Relaxed structures: Mg2HgZnSe4

In Mg2HgZnSe4, a fraction x of the Hg atoms was replaced by Cd. Every composition used one cell of 16 atoms with 2 of these sites, and the atoms and the lattice relaxed.

Mg2HgZnSe4 (Cm), relaxed in HSE06 (VASP):
{"group": "Cm", "cell": {"a": 7.273, "b": 4.199, "c": 13.969, "beta": 99.99}, "sites": [["Hg", "2a", 0.0024, 0, 0.0077], ["Mg", "2a", 0.2481, 0, 0.7448], ["Mg", "2a", 0.4986, 0, 0.4954], ["Se", "2a", 0.0606, 0.5, 0.6823], ["Se", "2a", 0.067, 0, 0.2005], ["Se", "2a", 0.3105, 0, 0.9316], ["Se", "2a", 0.3114, 0.5, 0.4337], ["Zn", "2a", 0.2514, 0.5, 0.254]]}

Mg2HgZnSe4 (Cm), relaxed in PBEsol (VASP):
{"group": "Cm", "cell": {"a": 7.23, "b": 4.177, "c": 13.921, "beta": 99.99}, "sites": [["Hg", "2a", 0.003, 0, 0.0092], ["Mg", "2a", 0.2483, 0, 0.7455], ["Mg", "2a", 0.498, 0, 0.4945], ["Se", "2a", 0.0604, 0.5, 0.6818], ["Se", "2a", 0.0675, 0, 0.2013], ["Se", "2a", 0.3104, 0.5, 0.4318], ["Se", "2a", 0.3109, 0, 0.9327], ["Zn", "2a", 0.2515, 0.5, 0.2532]]}

Mg2HgZnSe4 (Cm), relaxed in r2SCAN (VASP):
{"group": "Cm", "cell": {"a": 7.252, "b": 4.187, "c": 13.976, "beta": 99.96}, "sites": [["Hg", "2a", 0.0032, 0, 0.0091], ["Mg", "2a", 0.2482, 0, 0.7443], ["Mg", "2a", 0.4983, 0, 0.495], ["Se", "2a", 0.0605, 0.5, 0.6814], ["Se", "2a", 0.0671, 0, 0.2018], ["Se", "2a", 0.3103, 0, 0.9306], ["Se", "2a", 0.311, 0.5, 0.4332], ["Zn", "2a", 0.2514, 0.5, 0.2546]]}

Mg4CdHgZn2Se8 (Pm), relaxed in PBEsol (VASP):
{"group": "Pm", "cell": {"a": 7.217, "b": 4.171, "c": 13.915, "beta": 99.99}, "sites": [["Cd", "1a", 0.0019, 0, 0.0081], ["Hg", "1b", 0.5029, 0.5, 0.0091], ["Mg", "1a", 0.2486, 0, 0.7458], ["Mg", "1a", 0.4981, 0, 0.4947], ["Mg", "1b", 0.7485, 0.5, 0.7464], ["Mg", "1b", 0.9981, 0.5, 0.4947], ["Se", "1a", 0.0672, 0, 0.2], ["Se", "1a", 0.3084, 0, 0.9329], ["Se", "1a", 0.5608, 0, 0.6821], ["Se", "1a", 0.8106, 0, 0.4317], ["Se", "1b", 0.0604, 0.5, 0.682], ["Se", "1b", 0.3105, 0.5, 0.4316], ["Se", "1b", 0.5676, 0.5, 0.2014], ["Se", "1b", 0.8133, 0.5, 0.9335], ["Zn", "1a", 0.7524, 0, 0.2531], ["Zn", "1b", 0.2507, 0.5, 0.2531]]}

Mg2CdZnSe4 (Cm), relaxed in HSE06 (VASP):
{"group": "Cm", "cell": {"a": 7.258, "b": 4.19, "c": 13.96, "beta": 99.98}, "sites": [["Cd", "2a", 0.0023, 0, 0.0065], ["Mg", "2a", 0.2488, 0, 0.7456], ["Mg", "2a", 0.4986, 0, 0.4956], ["Se", "2a", 0.0611, 0.5, 0.6826], ["Se", "2a", 0.0662, 0, 0.1995], ["Se", "2a", 0.311, 0, 0.9323], ["Se", "2a", 0.3113, 0.5, 0.4337], ["Zn", "2a", 0.2508, 0.5, 0.2541]]}

Mg2CdZnSe4 (Cm), relaxed in PBEsol (VASP):
{"group": "Cm", "cell": {"a": 7.21, "b": 4.165, "c": 13.899, "beta": 99.97}, "sites": [["Cd", "2a", 0.0025, 0, 0.0079], ["Mg", "2a", 0.2487, 0, 0.7467], ["Mg", "2a", 0.4981, 0, 0.4948], ["Se", "2a", 0.0606, 0.5, 0.6824], ["Se", "2a", 0.067, 0, 0.1999], ["Se", "2a", 0.3104, 0.5, 0.4316], ["Se", "2a", 0.3112, 0, 0.9339], ["Zn", "2a", 0.2514, 0.5, 0.2529]]}

Mg2CdZnSe4 (Cm), relaxed in r2SCAN (VASP):
{"group": "Cm", "cell": {"a": 7.237, "b": 4.178, "c": 13.945, "beta": 99.96}, "sites": [["Cd", "2a", 0.4973, 0.5, 0.9927], ["Mg", "2a", 0.0016, 0.5, 0.5047], ["Mg", "2a", 0.2512, 0.5, 0.2545], ["Se", "2a", 0.189, 0, 0.5669], ["Se", "2a", 0.1891, 0.5, 0.068], ["Se", "2a", 0.4337, 0.5, 0.7997], ["Se", "2a", 0.439, 0, 0.3179], ["Zn", "2a", 0.2491, 0, 0.7456]]}
